Relaxed structures: NiAl

Films of NiAl with (110) faces were cut to different thicknesses. Each has the bulk's composition, and bare surfaces. The in-plane lattice was held at the bulk's, and all atoms relaxed.

The (110) surface of NiAl (Pm-3m), 6.0 Å film, relaxed in LDA (VASP):
6
Lattice="2.8372 0 0 0 4.0124 0 0 0 17.0124" pbc="T T F"
Al 1.419 0 6.42
Ni 0 2.006 6.618
Ni 0 0 8.506
Al 1.419 2.006 8.506
Ni 0 2.006 10.394
Al 1.419 0 10.593

The (110) surface of NiAl (Pm-3m), 8.0 Å film, relaxed in LDA (VASP):
8
Lattice="2.8372 0 0 0 4.0124 0 0 0 19.0187" pbc="T T F"
Al 1.419 0 6.422
Ni 0 2.006 6.612
Ni 0 0 8.535
Al 1.419 2.006 8.498
Al 1.419 0 10.52
Ni 0 2.006 10.484
Ni 0 0 12.406
Al 1.419 2.006 12.596

The (110) surface of NiAl (Pm-3m), 10.0 Å film, relaxed in LDA (VASP):
10
Lattice="2.8372 0 0 0 4.0124 0 0 0 21.0249" pbc="T T F"
Al 1.419 0 6.42
Ni 0 2.006 6.603
Ni 0 0 8.526
Al 1.419 2.006 8.499
Al 1.419 0 10.512
Ni 0 2.006 10.512
Ni 0 0 12.499
Al 1.419 2.006 12.526
Ni 0 2.006 14.422
Al 1.419 0 14.605

The (110) surface of NiAl (Pm-3m), 12.0 Å film, relaxed in LDA (VASP):
12
Lattice="2.8372 0 0 0 4.0124 0 0 0 23.0311" pbc="T T F"
Al 1.419 0 6.412
Ni 0 2.006 6.61
Ni 0 0 8.518
Al 1.419 2.006 8.502
Al 1.419 0 10.516
Ni 0 2.006 10.499
Ni 0 0 12.532
Al 1.419 2.006 12.516
Al 1.419 0 14.529
Ni 0 2.006 14.513
Ni 0 0 16.421
Al 1.419 2.006 16.619
